Relaxed structures: SnSiGe2

In SnSiGe2, one Si atom in 9 (site 2 of 3) was replaced by B, Al or Ga. All runs used one cell of 36 atoms, in which the atoms and the lattice relaxed.

SnSiGe2 (P3m1), relaxed in PBE (GPAW):
{"group": "P3m1", "cell": {"a": 4.179, "c": 20.52}, "sites": [["Ge", "1a", 0, 0, 0.3566], ["Ge", "1a", 0, 0, 0.8937], ["Ge", "1b", "1/3", "2/3", 0.2021], ["Ge", "1b", "1/3", "2/3", 0.7153], ["Ge", "1c", "2/3", "1/3", 0.0478], ["Ge", "1c", "2/3", "1/3", 0.5365], ["Si", "1a", 0, 0, 0.0118], ["Si", "1b", "1/3", "2/3", 0.3209], ["Si", "1c", "2/3", "1/3", 0.1665], ["Sn", "1a", 0, 0, 0.4876], ["Sn", "1b", "1/3", "2/3", 0.845], ["Sn", "1c", "2/3", "1/3", 0.6662]]}

B substituting for Si (site 2 of 3) in SnSiGe2 (P3m1), 1 in 9, relaxed in PBE (GPAW):
{"group": "P31m", "cell": {"a": 7.174, "c": 20.362}, "sites": [["B", "1a", 0, 0, 0.1666], ["Ge", "1a", 0, 0, 0.0608], ["Ge", "1a", 0, 0, 0.5343], ["Ge", "2b", "1/3", "2/3", 0.0498], ["Ge", "2b", "1/3", "2/3", 0.5355], ["Ge", "3c", 0, 0.3003, 0.1968], ["Ge", "3c", 0, 0.3332, 0.7163], ["Ge", "3c", 0, 0.6651, 0.3527], ["Ge", "3c", 0, 0.6687, 0.8974], ["Si", "2b", "1/3", "2/3", 0.1691], ["Si", "3c", 0, 0.3303, 0.3169], ["Si", "3c", 0, 0.6706, 0.0163], ["Sn", "1a", 0, 0, 0.6651], ["Sn", "2b", "1/3", "2/3", 0.6657], ["Sn", "3c", 0, 0.3346, 0.8467], ["Sn", "3c", 0, 0.6652, 0.4846]]}

Al substituting for Si (site 2 of 3) in SnSiGe2 (P3m1), 1 in 9, relaxed in PBE (GPAW):
{"group": "P31m", "cell": {"a": 7.253, "c": 20.487}, "sites": [["Al", "1a", 0, 0, 0.1688], ["Ge", "1a", 0, 0, 0.0462], ["Ge", "1a", 0, 0, 0.5365], ["Ge", "2b", "1/3", "2/3", 0.0489], ["Ge", "2b", "1/3", "2/3", 0.5358], ["Ge", "3c", 0, 0.3333, 0.715], ["Ge", "3c", 0, 0.3399, 0.2012], ["Ge", "3c", 0, 0.6653, 0.8937], ["Ge", "3c", 0, 0.6679, 0.356], ["Si", "2b", "1/3", "2/3", 0.1693], ["Si", "3c", 0, 0.336, 0.3208], ["Si", "3c", 0, 0.6674, 0.0122], ["Sn", "1a", 0, 0, 0.6662], ["Sn", "2b", "1/3", "2/3", 0.6659], ["Sn", "3c", 0, 0.3324, 0.8449], ["Sn", "3c", 0, 0.6676, 0.4871]]}

Ga substituting for Si (site 2 of 3) in SnSiGe2 (P3m1), 1 in 9, relaxed in PBE (GPAW):
{"group": "P31m", "cell": {"a": 7.251, "c": 20.485}, "sites": [["Ga", "1a", 0, 0, 0.1688], ["Ge", "1a", 0, 0, 0.0466], ["Ge", "1a", 0, 0, 0.5364], ["Ge", "2b", "1/3", "2/3", 0.0488], ["Ge", "2b", "1/3", "2/3", 0.5357], ["Ge", "3c", 0, 0.3333, 0.715], ["Ge", "3c", 0, 0.3387, 0.2013], ["Ge", "3c", 0, 0.6655, 0.8938], ["Ge", "3c", 0, 0.6678, 0.3559], ["Si", "2b", "1/3", "2/3", 0.1691], ["Si", "3c", 0, 0.3356, 0.3208], ["Si", "3c", 0, 0.6674, 0.0123], ["Sn", "1a", 0, 0, 0.6661], ["Sn", "2b", "1/3", "2/3", 0.6659], ["Sn", "3c", 0, 0.3325, 0.8449], ["Sn", "3c", 0, 0.6675, 0.4871]]}
